Relaxed structures: In7As3Sb4

In In7As3Sb4, every In atom was replaced by Al or Ga. Each began in the structure of In7As3Sb4, and the atoms and the lattice relaxed within its symmetry.

In7As3Sb4 (R3m), relaxed in PBEsol (our DFT code):
{"group": "R3m", "cell": {"a": 4.482, "c": 76.798}, "sites": [["As", "3a", 0, 0, 0.036], ["As", "3a", 0, 0, 0.3247], ["As", "3a", 0, 0, 0.7471], ["In", "3a", 0, 0, 0.0015], ["In", "3a", 0, 0, 0.1406], ["In", "3a", 0, 0, 0.2904], ["In", "3a", 0, 0, 0.4238], ["In", "3a", 0, 0, 0.5739], ["In", "3a", 0, 0, 0.7126], ["In", "3a", 0, 0, 0.8572], ["Sb", "3a", 0, 0, 0.1772], ["Sb", "3a", 0, 0, 0.4607], ["Sb", "3a", 0, 0, 0.6104], ["Sb", "3a", 0, 0, 0.8938]]}

In7As3Sb4 (R3m), relaxed in LDA (SIESTA):
{"group": "R3m", "cell": {"a": 4.458, "c": 76.358}, "sites": [["As", "3a", 0, 0, 0.0359], ["As", "3a", 0, 0, 0.3246], ["As", "3a", 0, 0, 0.7472], ["In", "3a", 0, 0, 0.0015], ["In", "3a", 0, 0, 0.1406], ["In", "3a", 0, 0, 0.2903], ["In", "3a", 0, 0, 0.424], ["In", "3a", 0, 0, 0.5738], ["In", "3a", 0, 0, 0.7126], ["In", "3a", 0, 0, 0.8572], ["Sb", "3a", 0, 0, 0.1773], ["Sb", "3a", 0, 0, 0.4608], ["Sb", "3a", 0, 0, 0.6103], ["Sb", "3a", 0, 0, 0.8938]]}

Ga7As3Sb4 (R3m), relaxed in r2SCAN (our DFT code):
{"group": "R3m", "cell": {"a": 4.203, "c": 71.948}, "sites": [["As", "3a", 0, 0, 0.0357], ["As", "3a", 0, 0, 0.3245], ["As", "3a", 0, 0, 0.747], ["Ga", "3a", 0, 0, 0.0015], ["Ga", "3a", 0, 0, 0.1406], ["Ga", "3a", 0, 0, 0.2904], ["Ga", "3a", 0, 0, 0.4239], ["Ga", "3a", 0, 0, 0.5738], ["Ga", "3a", 0, 0, 0.7127], ["Ga", "3a", 0, 0, 0.8572], ["Sb", "3a", 0, 0, 0.1774], ["Sb", "3a", 0, 0, 0.4609], ["Sb", "3a", 0, 0, 0.6105], ["Sb", "3a", 0, 0, 0.8939]]}

Ga7As3Sb4 (R3m), relaxed in PBEsol (our DFT code):
{"group": "R3m", "cell": {"a": 4.193, "c": 71.75}, "sites": [["As", "3a", 0, 0, 0.2531], ["As", "3a", 0, 0, 0.6754], ["As", "3a", 0, 0, 0.9642], ["Ga", "3a", 0, 0, 0.1428], ["Ga", "3a", 0, 0, 0.2874], ["Ga", "3a", 0, 0, 0.4261], ["Ga", "3a", 0, 0, 0.5762], ["Ga", "3a", 0, 0, 0.7095], ["Ga", "3a", 0, 0, 0.8594], ["Ga", "3a", 0, 0, 0.9985], ["Sb", "3a", 0, 0, 0.1061], ["Sb", "3a", 0, 0, 0.3895], ["Sb", "3a", 0, 0, 0.5392], ["Sb", "3a", 0, 0, 0.8227]]}

Ga7As3Sb4 (R3m), relaxed in LDA (SIESTA):
{"group": "R3m", "cell": {"a": 4.178, "c": 71.468}, "sites": [["As", "3a", 0, 0, 0.0358], ["As", "3a", 0, 0, 0.3245], ["As", "3a", 0, 0, 0.747], ["Ga", "3a", 0, 0, 0.0015], ["Ga", "3a", 0, 0, 0.1406], ["Ga", "3a", 0, 0, 0.2904], ["Ga", "3a", 0, 0, 0.4239], ["Ga", "3a", 0, 0, 0.5738], ["Ga", "3a", 0, 0, 0.7126], ["Ga", "3a", 0, 0, 0.8572], ["Sb", "3a", 0, 0, 0.1774], ["Sb", "3a", 0, 0, 0.4608], ["Sb", "3a", 0, 0, 0.6105], ["Sb", "3a", 0, 0, 0.8939]]}

Ga7As3Sb4 (R3m), held on the lattice of In7As3Sb4, relaxed in r2SCAN (our DFT code):
{"group": "R3m", "cell": {"a": 4.503, "c": 77.225}, "sites": [["As", "3a", 0, 0, 0.0353], ["As", "3a", 0, 0, 0.324], ["As", "3a", 0, 0, 0.7466], ["Ga", "3a", 0, 0, 0.0016], ["Ga", "3a", 0, 0, 0.1406], ["Ga", "3a", 0, 0, 0.2904], ["Ga", "3a", 0, 0, 0.4239], ["Ga", "3a", 0, 0, 0.5739], ["Ga", "3a", 0, 0, 0.7126], ["Ga", "3a", 0, 0, 0.8572], ["Sb", "3a", 0, 0, 0.1778], ["Sb", "3a", 0, 0, 0.4613], ["Sb", "3a", 0, 0, 0.6107], ["Sb", "3a", 0, 0, 0.8943]]}

Ga7As3Sb4 (R3m), held on the lattice of In7As3Sb4, relaxed in PBEsol (our DFT code):
{"group": "R3m", "cell": {"a": 4.482, "c": 76.798}, "sites": [["As", "3a", 0, 0, 0.0354], ["As", "3a", 0, 0, 0.324], ["As", "3a", 0, 0, 0.7467], ["Ga", "3a", 0, 0, 0.0015], ["Ga", "3a", 0, 0, 0.1406], ["Ga", "3a", 0, 0, 0.2903], ["Ga", "3a", 0, 0, 0.4239], ["Ga", "3a", 0, 0, 0.5739], ["Ga", "3a", 0, 0, 0.7126], ["Ga", "3a", 0, 0, 0.8572], ["Sb", "3a", 0, 0, 0.1777], ["Sb", "3a", 0, 0, 0.4613], ["Sb", "3a", 0, 0, 0.6106], ["Sb", "3a", 0, 0, 0.8942]]}
